Relaxed structures: Zr2InB

Shear strain was applied to Zr2InB between [11-20] and [1-100]. The strain is the decrease of the right angle between them, in hundredths of a radian. Indices refer to the conventional cell of the ordered crystal (P63/mmc). Only the atoms relaxed in the strained cells.

Zr2InB (P63/mmc), relaxed in LDA (SIESTA):
{"group": "P6_3/mmc", "cell": {"a": 3.389, "c": 15.089}, "sites": [["B", "2a", 0, 0, 0], ["In", "2d", "1/3", "2/3", 0.75], ["Zr", "4f", "1/3", "2/3", 0.0856]]}

Zr2InB (P63/mmc), +1.5% shear strain between [11-20] and [1-100], relaxed in r2SCAN (VASP):
{"group": "P2_1/m", "cell": {"a": 3.43, "b": 15.361, "c": 3.453, "beta": 119.35}, "sites": [["B", "2a", 0, 0, 0], ["In", "2e", 0.3331, 0.25, 0.6715], ["Zr", "4f", 0.3334, 0.5846, 0.6651]]}

Zr2InB (P63/mmc), +1.5% shear strain between [11-20] and [1-100], relaxed in PBEsol (VASP):
{"group": "P2_1/m", "cell": {"a": 3.391, "b": 15.227, "c": 3.414, "beta": 119.35}, "sites": [["B", "2a", 0, 0, 0], ["In", "2e", 0.333, 0.25, 0.6725], ["Zr", "4f", 0.3334, 0.5852, 0.6648]]}

Zr2InB (P63/mmc), +1.5% shear strain between [11-20] and [1-100], relaxed in LDA (SIESTA):
{"group": "P2_1/m", "cell": {"a": 3.367, "b": 15.087, "c": 3.389, "beta": 119.35}, "sites": [["B", "2a", 0, 0, 0], ["In", "2e", 0.3328, 0.25, 0.6731], ["Zr", "4f", 0.3334, 0.5856, 0.6648]]}

Zr2InB (P63/mmc), +3% shear strain between [11-20] and [1-100], relaxed in r2SCAN (VASP):
{"group": "P2_1/m", "cell": {"a": 3.408, "b": 15.361, "c": 3.453, "beta": 118.71}, "sites": [["B", "2a", 0, 0, 0], ["In", "2e", 0.3327, 0.25, 0.6762], ["Zr", "4f", 0.3336, 0.5846, 0.6636]]}

Zr2InB (P63/mmc), +3% shear strain between [11-20] and [1-100], relaxed in PBEsol (VASP):
{"group": "P2_1/m", "cell": {"a": 3.369, "b": 15.227, "c": 3.414, "beta": 118.71}, "sites": [["B", "2a", 0, 0, 0], ["In", "2e", 0.3319, 0.25, 0.6781], ["Zr", "4f", 0.3335, 0.5852, 0.663]]}

Zr2InB (P63/mmc), +3% shear strain between [11-20] and [1-100], relaxed in LDA (SIESTA):
{"group": "P2_1/m", "cell": {"a": 3.345, "b": 15.087, "c": 3.39, "beta": 118.71}, "sites": [["B", "2a", 0, 0, 0], ["In", "2e", 0.3314, 0.25, 0.6794], ["Zr", "4f", 0.3336, 0.5856, 0.6629]]}

Zr2InB (P63/mmc), +4.5% shear strain between [11-20] and [1-100], relaxed in r2SCAN (VASP):
{"group": "P2_1/m", "cell": {"a": 3.385, "b": 15.361, "c": 3.453, "beta": 118.05}, "sites": [["B", "2a", 0, 0, 0], ["In", "2e", 0.3319, 0.25, 0.6808], ["Zr", "4f", 0.3338, 0.5847, 0.6622]]}

Zr2InB (P63/mmc), +4.5% shear strain between [11-20] and [1-100], relaxed in PBEsol (VASP):
{"group": "P2_1/m", "cell": {"a": 3.347, "b": 15.227, "c": 3.414, "beta": 118.05}, "sites": [["B", "2a", 0, 0, 0], ["In", "2e", 0.3298, 0.25, 0.6842], ["Zr", "4f", 0.3338, 0.5852, 0.6612]]}

Zr2InB (P63/mmc), +4.5% shear strain between [11-20] and [1-100], relaxed in LDA (SIESTA):
{"group": "P2_1/m", "cell": {"a": 3.323, "b": 15.087, "c": 3.39, "beta": 118.05}, "sites": [["B", "2a", 0, 0, 0], ["In", "2e", 0.3292, 0.25, 0.6857], ["Zr", "4f", 0.3338, 0.5857, 0.6611]]}
